Hf5In2 (C2/m)

The starting structure is a calculated one from the Alexandria database (agm005532052).

How was it computed?
Our DFT code relaxed the cell in PBEsol, with our DFT code's soft PAW datasets, plane waves to 420 eV, Gaussian smearing of 0.1 eV. That geometry also served for the hybrid HSE06 (our DFT code). A copy was also relaxed with the machine-learned potential MACE-MPA-0 and r2SCAN (our DFT code).

Computing times, on virtual CPUs of a shared Intel Xeon server
Method | k-points | One run
PBEsol (our DFT code) | 12×6×5 | 3.3 min on 1 CPU
OFR2 (VASP) | 12×6×5 | not given
r2SCAN (our DFT code) | 12×6×5 | 91 s on 2 CPUs
HSE06 (our DFT code) | 11×6×5 | 2 min on 12 CPUs
HSE12s (our DFT code) | 11×6×5 | 2 min on 12 CPUs
MACE-MPA-0 | n/a | under 1 s on 1 CPU
One run is the wall time to compute the 7-atom cell from scratch, at fixed geometry with those k-points, plus any analysis of its bands, orbitals and charges, which differs between methods.

HSE06 tends to make a metal's bands too wide and its moments too large, so a GGA is often nearer to measurement. The density of states is a broadened average over interpolated bands, and can be 20% or more from the value at the Fermi level itself.

Where are the atoms?
The crystal is monoclinic (C2/m). Its primitive cell in POSCAR format:
Hf5In2
1.0
0 -3.101 0
-6.8273 1.5505 -0.0095
2.922 0 -7.0617
In Hf
2 5
Direct
0.5716 0.1433 0.7214
0.4284 0.8567 0.2786
0 0 0
0.8543 0.7085 0.5727
0.1457 0.2915 0.4273
0.7194 0.4388 0.1531
0.2806 0.5612 0.8469

What does the calculation predict?
Property | PBEsol | HSE06 | MACE-MPA-0 | r2SCAN
Formation energy (eV/atom) | −0.139 | n/a | −0.107 | −0.150
Volume per atom (Å³) | 21.37 | n/a | 22.16 | 22.01
Bulk modulus (GPa) | 107 | n/a | 94 | 105
Density of states at E_F (states/eV per atom) | 0.94 | 0.67 | n/a | 0.87
Shear modulus (GPa) | 39 | n/a | 38 | 35
Debye temperature from elasticity (K) | 213 | n/a | 211 | 204
Highest phonon at Γ (cm⁻¹) | 161 | n/a | 131 | 162

It has no band gap in PBEsol, and the states at the Fermi level are mainly Hf d. It has none in HSE06 or HSE12s either.

What is known of its stability?
At 0 K, PBEsol finds no imaginary vibration at the zone centre.